Relaxed structures: Cs2Au2SnS4

In Cs2Au2SnS4, one Sn atom in 4 was replaced by Ga or Bi. All runs used one cell of 36 atoms, in which the atoms and the lattice relaxed.

Cs2Au2SnS4 (C2/c), relaxed in HSE06:
{"group": "C2/c", "cell": {"a": 6.21, "b": 25.633, "c": 7.998, "beta": 112.82}, "sites": [["Au", "4e", 0, 0.3138, 0.75], ["Au", "4e", 0, 0.4362, 0.75], ["Cs", "4e", 0, 0.0541, 0.75], ["Cs", "4e", 0, 0.3041, 0.25], ["S", "8f", 0.1111, 0.1817, 0.0551], ["S", "8f", 0.1941, 0.4317, 0.555], ["Sn", "4e", 0, 0.125, 0.25]]}

Cs2Au2SnS4 (C2/c), relaxed in PBEsol:
{"group": "C2/c", "cell": {"a": 6.142, "b": 24.415, "c": 7.726, "beta": 113.39}, "sites": [["Au", "4e", 0, 0.3117, 0.75], ["Au", "4e", 0, 0.4383, 0.75], ["Cs", "4e", 0, 0.0569, 0.75], ["Cs", "4e", 0, 0.3069, 0.25], ["S", "8f", 0.1086, 0.1848, 0.0445], ["S", "8f", 0.1861, 0.4348, 0.5445], ["Sn", "4e", 0, 0.125, 0.25]]}

Cs2Au2SnS4 (C2/c), relaxed in r2SCAN:
{"group": "C2/c", "cell": {"a": 6.188, "b": 25.095, "c": 7.876, "beta": 113.11}, "sites": [["Au", "4e", 0, 0.3125, 0.75], ["Au", "4e", 0, 0.4376, 0.75], ["Cs", "4e", 0, 0.0558, 0.75], ["Cs", "4e", 0, 0.3058, 0.25], ["S", "8f", 0.1097, 0.1829, 0.0494], ["S", "8f", 0.1898, 0.4329, 0.5493], ["Sn", "4e", 0, 0.125, 0.25]]}

Cs2Au2SnS4 (started in C2/c), relaxed in r2SCAN+rVV10:
{"group": "P-1", "cell": {"a": 6.145, "b": 7.732, "c": 12.591, "alpha": 84.44, "beta": 75.88, "gamma": 66.61}, "sites": [["Au", "2i", 0.3106, 0.25, 0.3788], ["Au", "2i", 0.4394, 0.25, 0.1211], ["Cs", "2i", 0.0575, 0.25, 0.8851], ["Cs", "2i", 0.3075, 0.75, 0.3851], ["S", "2i", 0.0774, 0.5438, 0.6311], ["S", "2i", 0.2475, 0.0437, 0.1311], ["S", "2i", 0.2914, 0.9563, 0.6311], ["S", "2i", 0.3786, 0.5438, 0.8689], ["Sn", "2i", 0.125, 0.75, 0.75]]}

Cs2Au2SnS4 (started in C2/c), relaxed in HSEsol:
{"group": "P-1", "cell": {"a": 6.148, "b": 7.777, "c": 12.67, "alpha": 84.51, "beta": 75.96, "gamma": 66.75}, "sites": [["Au", "2i", 0.3121, 0.25, 0.3758], ["Au", "2i", 0.438, 0.2499, 0.1242], ["Cs", "2i", 0.0568, 0.25, 0.8865], ["Cs", "2i", 0.3067, 0.75, 0.3865], ["S", "2i", 0.0746, 0.5487, 0.6329], ["S", "2i", 0.2435, 0.0487, 0.1329], ["S", "2i", 0.2924, 0.9512, 0.6329], ["S", "2i", 0.3762, 0.5488, 0.8671], ["Sn", "2i", 0.1249, 0.75, 0.75]]}

Ga substituting for Sn in Cs2Au2SnS4 (C2/c), 1 in 4, spin-polarized, relaxed in HSE06:
36
Lattice="-3.0955 -7.339 -0.0018 -9.2705 7.332 0.0032 3.0927 -0.0021 -12.9407" pbc="T T T"
Sn -6.18 -0.019 -12.905
Sn -0.001 0.009 -12.927
S -4.878 -1.46 -11.461
S 1.275 -1.428 -11.46
S -1.297 1.453 -11.484
Au -3.087 -0.003 -11.353
S -7.462 1.421 -11.441
Cs -1.546 -3.665 -11.298
Au -9.278 -0.007 -11.331
Cs -4.637 3.661 -11.12
Cs -6.169 -0.02 -8.319
Cs -0.001 0.004 -8.269
Au -4.532 -3.823 -8.06
Au -7.832 3.817 -8.063
S -0.494 -4.74 -7.989
S -2.603 -2.592 -7.985
S -3.351 2.218 -7.964
S -5.913 5.108 -7.967
Sn -4.636 3.661 -6.505
Ga -1.546 -3.667 -6.202
S -6.432 -2.225 -5.084
S -5.941 2.202 -5.092
S -2.795 -5.079 -4.964
S -0.289 -2.254 -4.97
Au -4.612 -3.649 -4.921
Au -7.752 3.637 -4.926
Cs -9.397 -0.053 -4.554
Cs -2.968 0.039 -4.574
Cs -1.53 -3.662 -1.886
Cs -4.661 3.652 -1.922
Au -6.188 -0.008 -1.571
S -4.364 -1.422 -1.469
Au 0.003 -0.001 -1.537
S -8.005 1.414 -1.445
S -1.794 1.453 -1.432
S -7.476 5.872 -1.398

Ga substituting for Sn in Cs2Au2SnS4 (C2/c), 1 in 4, spin-polarized, relaxed in PBEsol:
36
Lattice="-3.081 -7.0192 0.0003 -9.2537 7.0237 0.0001 3.084 -0.0007 -12.0977" pbc="T T T"
Sn -0.006 0.003 -12.095
S -4.862 -1.452 -10.638
S 1.304 -1.45 -10.643
Au -9.251 0.005 -10.565
Au -3.083 -0.002 -10.556
S -7.47 1.454 -10.646
S -1.307 1.452 -10.635
Cs -4.631 3.511 -10.466
Cs -1.537 -3.51 -10.378
Cs -6.167 0.004 -7.668
Au -4.606 -3.509 -7.559
Cs -0.001 -0.001 -7.65
Au -7.729 3.517 -7.55
S -3.319 2.07 -7.518
S -5.934 4.957 -7.516
S -0.277 -4.901 -7.403
S -2.801 -2.117 -7.404
Ga -1.543 -3.511 -6.073
Sn -4.623 3.514 -6.051
S -2.821 -4.85 -4.692
S -0.263 -2.172 -4.691
S -6.43 -2.035 -4.583
S -5.9 2.045 -4.583
Au -4.622 -3.458 -4.543
Au -7.711 3.465 -4.548
Cs -9.338 0.021 -4.438
Cs -2.996 -0.015 -4.436
Cs -1.554 -3.513 -1.693
Au -6.167 0.004 -1.553
Cs -4.615 3.513 -1.636
S -4.387 -1.445 -1.463
Au -0.002 -0.003 -1.518
S -7.951 1.448 -1.471
S -1.772 1.459 -1.441
S -7.481 5.565 -1.45
Sn -9.246 0 -0.002

Ga substituting for Sn in Cs2Au2SnS4 (C2/c), 1 in 4, spin-polarized, relaxed in r2SCAN:
36
Lattice="-3.0888 -7.198 0.0009 -9.2645 7.197 0 3.089 0.0014 -12.627" pbc="T T T"
Sn -6.175 -0.006 -12.609
Sn -0.001 0.008 -12.625
S -4.868 -1.463 -11.162
S 1.286 -1.441 -11.155
S -1.299 1.462 -11.169
Au -3.083 0 -11.052
S -7.469 1.448 -11.147
Cs -1.543 -3.594 -11.028
Au -9.269 0.003 -11.039
Cs -4.635 3.6 -10.898
Cs -6.166 -0.011 -8.086
Cs -0.003 0.006 -8.019
Au -4.548 -3.709 -7.877
Au -7.805 3.715 -7.881
S -0.452 -4.722 -7.787
S -2.638 -2.466 -7.782
S -3.348 2.155 -7.804
S -5.915 5.046 -7.801
Sn -4.633 3.597 -6.322
Ga -1.543 -3.596 -6.058
S -6.418 -2.132 -4.9
S -5.94 2.122 -4.909
S -2.805 -5.012 -4.83
Au -4.611 -3.574 -4.758
S -0.278 -2.181 -4.831
Au -7.742 3.57 -4.763
Cs -9.356 -0.015 -4.529
Cs -2.996 0.011 -4.542
Cs -1.534 -3.595 -1.78
Cs -4.645 3.591 -1.812
Au -6.18 0 -1.577
Au 0.002 -0.002 -1.554
S -4.374 -1.436 -1.479
S -7.98 1.441 -1.454
S -1.789 1.456 -1.454
S -7.476 5.734 -1.427

Ga substituting for Sn in Cs2Au2SnS4 (C2/c), 1 in 4, spin-polarized, relaxed in r2SCAN+rVV10:
36
Lattice="-3.072 -7.0471 0.0001 -9.2118 7.0453 0.0011 3.0721 0 -12.2607" pbc="T T T"
Sn -6.139 -0.005 -12.248
S -4.838 -1.47 -10.802
S 1.277 -1.45 -10.798
S -7.43 1.456 -10.789
S -1.288 1.468 -10.813
Cs -1.534 -3.522 -10.739
Au -9.219 0.003 -10.68
Au -3.063 -0.001 -10.69
Cs -4.609 3.525 -10.623
Cs -6.132 -0.011 -7.814
Au -4.527 -3.617 -7.686
Cs -0.002 0.002 -7.743
Au -7.757 3.617 -7.687
S -0.447 -4.675 -7.58
S -2.624 -2.371 -7.577
S -3.328 2.079 -7.613
S -5.885 4.971 -7.608
Sn -4.608 3.521 -6.126
Ga -1.534 -3.524 -5.867
S -0.268 -2.104 -4.65
S -6.389 -2.044 -4.71
S -5.897 2.034 -4.713
S -2.799 -4.943 -4.65
Au -4.594 -3.497 -4.565
Au -7.689 3.49 -4.566
Cs -9.287 0.002 -4.463
Cs -2.992 -0.008 -4.482
Cs -1.53 -3.523 -1.671
Cs -4.613 3.518 -1.705
Au -6.146 0.003 -1.588
Au 0.004 -0.004 -1.569
S -4.352 -1.443 -1.49
S -7.934 1.453 -1.455
S -1.782 1.455 -1.47
S -7.428 5.579 -1.433
Sn -3.073 0.005 -0.01

Ga substituting for Sn in Cs2Au2SnS4 (C2/c), 1 in 4, spin-polarized, relaxed in HSEsol:
36
Lattice="-3.064 -7.1046 0.0005 -9.1878 7.1027 -0.0006 3.0626 0.0013 -12.3936" pbc="T T T"
Sn -6.124 -0.007 -12.37
S -1.284 1.453 -10.955
Cs -1.534 -3.542 -10.872
S -4.829 -1.451 -10.94
S 1.266 -1.426 -10.935
S -7.403 1.432 -10.921
Au -9.195 0.002 -10.826
Au -3.057 0.002 -10.841
Cs -4.596 3.551 -10.705
Cs -6.112 -0.016 -7.918
Cs -0.003 0.009 -7.856
Au -7.763 3.697 -7.755
S -0.493 -4.622 -7.682
Au -4.489 -3.693 -7.75
S -2.575 -2.471 -7.676
S -3.319 2.114 -7.671
S -5.867 4.99 -7.669
Sn -4.596 3.548 -6.217
Ga -1.531 -3.549 -5.91
S -6.368 -2.102 -4.808
S -5.891 2.088 -4.818
S -2.78 -4.963 -4.699
Au -4.572 -3.53 -4.661
S -0.277 -2.136 -4.702
Au -7.681 3.523 -4.669
Cs -2.968 0.017 -4.468
Cs -9.287 -0.025 -4.445
Cs -4.612 3.542 -1.771
Cs -1.518 -3.547 -1.717
Au -6.13 0 -1.559
S -4.333 -1.421 -1.472
Au 0.004 -0.002 -1.536
S -7.921 1.427 -1.437
S -1.779 1.44 -1.448
S -7.408 5.651 -1.406
Sn -3.065 0.008 -0.001

Bi substituting for Sn in Cs2Au2SnS4 (C2/c), 1 in 4, spin-polarized, relaxed in HSE06:
36
Lattice="-3.092 -7.4137 -0.0009 -9.2845 7.4173 0.0001 3.0933 -0.0022 -12.8918" pbc="T T T"
Sn -0.001 -0.002 -12.875
S -4.908 -1.452 -11.458
S -7.465 1.45 -11.457
S 1.297 -1.435 -11.418
S -1.299 1.433 -11.42
Au -9.273 0.012 -11.319
Au -3.103 -0.012 -11.313
Cs -1.551 -3.708 -11.102
Cs -4.636 3.705 -11.053
Cs -6.188 0.001 -8.308
Cs -0.002 -0.003 -8.296
Au -4.657 -3.661 -8.06
Au -7.723 3.662 -8.064
S -2.913 -2.161 -8.048
S -9.47 2.166 -8.05
S -3.334 2.271 -7.888
S -5.95 5.14 -7.895
Bi -1.55 -3.707 -6.445
Sn -4.644 3.707 -6.448
S -6.441 -2.262 -5.003
S -5.944 2.264 -5.005
S -2.922 -5.235 -4.834
Au -4.666 -3.736 -4.827
S -0.173 -2.171 -4.849
Au -7.716 3.743 -4.835
Cs -9.281 -0.003 -4.602
Cs -3.098 0.009 -4.581
Cs -1.529 -3.703 -1.789
Cs -4.656 3.706 -1.838
Au -6.176 -0.007 -1.572
Au -0.009 0.008 -1.58
S -7.98 1.437 -1.471
S -7.486 5.982 -1.468
S -4.373 -1.451 -1.44
S -1.816 1.448 -1.437
Sn -9.279 0.002 -0.018

Bi substituting for Sn in Cs2Au2SnS4 (C2/c), 1 in 4, spin-polarized, relaxed in PBEsol:
36
Lattice="-3.0561 -7.1277 -0.0059 -9.1787 7.132 0.0064 3.0592 -0.0116 -12.2133" pbc="T T T"
Sn -0.008 -0.018 -12.187
S -4.848 -1.48 -10.776
S -7.398 1.472 -10.783
S 1.305 -1.466 -10.733
Au -9.17 0.015 -10.672
S -1.303 1.433 -10.716
Cs -1.529 -3.582 -10.587
Au -3.067 -0.036 -10.629
Cs -4.586 3.558 -10.55
Cs -6.118 0.001 -7.798
Au -4.59 -3.516 -7.705
S -2.894 -1.985 -7.732
Cs 0.009 -0.016 -7.74
S -9.344 1.991 -7.709
Au -7.641 3.514 -7.689
S -3.266 2.106 -7.551
S -5.9 5.01 -7.551
Bi -1.546 -3.573 -6.108
Sn -4.582 3.559 -6.107
S -6.318 -2.124 -4.662
S -5.905 2.113 -4.661
S -2.89 -5.159 -4.477
Au -4.588 -3.632 -4.51
S -0.165 -1.993 -4.519
Cs -9.141 0.014 -4.454
Au -7.642 3.615 -4.525
Cs -3.085 -0.019 -4.432
Cs -4.605 3.563 -1.659
Cs -1.511 -3.55 -1.63
Au -0.015 0.017 -1.591
Au -6.106 -0.002 -1.526
S -7.861 1.478 -1.465
S -7.413 5.697 -1.485
S -4.352 -1.48 -1.431
S -1.801 1.458 -1.449
Sn -9.173 0.014 -0.023

Bi substituting for Sn in Cs2Au2SnS4 (C2/c), 1 in 4, spin-polarized, relaxed in r2SCAN:
36
Lattice="-3.081 -7.2847 -0.0016 -9.2521 7.2885 0.0015 3.0832 -0.0037 -12.6002" pbc="T T T"
Sn -0.005 -0.008 -12.578
S -4.886 -1.466 -11.17
S -7.451 1.467 -11.17
S 1.302 -1.455 -11.123
S -1.303 1.444 -11.118
Au -9.242 0.011 -11.03
Au -3.093 -0.016 -11.012
Cs -1.545 -3.648 -10.892
Cs -4.623 3.643 -10.853
Cs -6.166 0.002 -8.08
Cs 0.002 -0.005 -8.033
Au -4.638 -3.594 -7.919
S -2.918 -2.072 -7.91
S -9.416 2.079 -7.907
Au -7.692 3.596 -7.918
S -3.309 2.19 -7.742
S -5.935 5.092 -7.747
Bi -1.547 -3.645 -6.3
Sn -4.623 3.642 -6.302
S -6.396 -2.191 -4.855
S -5.936 2.19 -4.859
S -2.921 -5.21 -4.681
Au -4.642 -3.69 -4.676
S -0.161 -2.081 -4.703
Au -7.691 3.689 -4.688
Cs -9.225 0.017 -4.554
Cs -3.106 -0.015 -4.533
Cs -1.526 -3.634 -1.706
Cs -4.639 3.641 -1.748
Au -6.156 -0.003 -1.566
Au -0.012 0.009 -1.593
S -7.938 1.466 -1.466
S -7.465 5.847 -1.477
S -4.375 -1.47 -1.433
S -1.812 1.455 -1.442
Sn -9.247 0.009 -0.022

Bi substituting for Sn in Cs2Au2SnS4 (C2/c), 1 in 4, spin-polarized, relaxed in r2SCAN+rVV10:
36
Lattice="-3.0588 -7.1359 -0.0026 -9.1855 7.1397 0.0038 3.0623 -0.006 -12.2498" pbc="T T T"
Sn -0.008 -0.013 -12.225
S -4.85 -1.477 -10.825
S 1.291 -1.468 -10.773
S -7.397 1.474 -10.824
S -1.293 1.454 -10.769
Au -9.178 0.009 -10.676
Au -3.068 -0.018 -10.651
Cs -1.53 -3.581 -10.624
Cs -4.592 3.57 -10.594
Cs -6.119 0.003 -7.809
Cs 0.007 -0.008 -7.753
Au -4.596 -3.518 -7.746
S -2.891 -1.98 -7.732
S -9.352 1.99 -7.721
Au -7.642 3.522 -7.739
S -3.277 2.107 -7.561
S -5.894 5.025 -7.564
Bi -1.542 -3.575 -6.124
Sn -4.586 3.566 -6.126
S -6.337 -2.115 -4.685
S -5.898 2.11 -4.689
S -2.891 -5.163 -4.506
Au -4.598 -3.628 -4.499
S -0.169 -1.992 -4.539
Cs -9.14 0.02 -4.477
Cs -3.095 -0.024 -4.458
Au -7.643 3.618 -4.515
Cs -4.602 3.567 -1.653
Cs -1.519 -3.557 -1.623
Au -6.114 0.002 -1.566
Au -0.013 0.007 -1.606
S -7.88 1.484 -1.46
S -7.407 5.69 -1.471
S -4.35 -1.48 -1.43
S -1.804 1.457 -1.44
Sn -9.179 0.012 -0.023
